Relaxed structures: Y2BiO2

One point defect at a time was put into strained Y2BiO2: Y vacancy; C interstitial. The perfect cell has 25 atoms. Its lattice was held, and the atoms relaxed.

Y2BiO2 (I4/mmm), under -0.75% of biaxial strain in the (001) plane (on the ordered crystal's own axes), relaxed in PBEsol:
{"group": "I4/mmm", "cell": {"a": 3.808, "c": 13.414}, "sites": [["Bi", "2a", 0, 0, 0], ["O", "4d", 0, 0.5, 0.25], ["Y", "4e", 0, 0, 0.3326]]}

A neutral Y vacancy in Y2BiO2 (I4/mmm), under -0.75% of biaxial strain in the (001) plane (on the ordered crystal's own axes), 25-atom cell, relaxed in PBEsol:
{"group": "I4", "cell": {"a": 8.515, "c": 13.414}, "sites": [["Bi", "2a", 0, 0, 0.4001], ["Bi", "8c", 0.0858, 0.2624, 0.9031], ["O", "4b", 0, 0.5, 0.1438], ["O", "8c", 0.0946, 0.7963, 0.6438], ["O", "8c", 0.1084, 0.7874, 0.1622], ["Y", "2a", 0, 0, 0.7201], ["Y", "8c", 0.0975, 0.2973, 0.228], ["Y", "8c", 0.1099, 0.3025, 0.5691]]}

A neutral C interstitial in Y2BiO2 (I4/mmm), under -0.75% of biaxial strain in the (001) plane (on the ordered crystal's own axes), 25-atom cell, relaxed in PBEsol:
26
Lattice="-3.8081 -7.6162 0 7.6162 -3.8081 0 -5.7121 -1.904 6.7069" pbc="T T T"
C 3.15 -9.522 0
Bi -0.113 -7.468 0
Bi 3.982 -7.393 0
Bi 0.047 -3.891 0
Bi 3.677 -3.776 0
Bi -0.055 -0.324 0
Y 1.903 -9.538 2.139
Y -1.944 -5.691 2.231
Y -1.947 -9.54 2.281
Y 1.874 -5.687 2.262
Y -1.922 -1.91 2.33
O -0.036 -9.531 3.321
O -1.944 -7.603 3.316
O 1.885 -7.627 3.273
O -3.842 -5.715 3.309
O -3.827 -9.531 3.434
O -5.746 -7.603 3.353
O -0.034 -5.699 3.354
O 3.768 -5.699 3.391
O -1.94 -3.819 3.386
O 1.87 -3.811 3.398
Y -3.838 -7.591 4.445
Y -0.018 -7.622 4.377
Y -3.851 -3.828 4.426
Y -0.04 -11.403 4.476
Y -0.001 -3.826 4.568
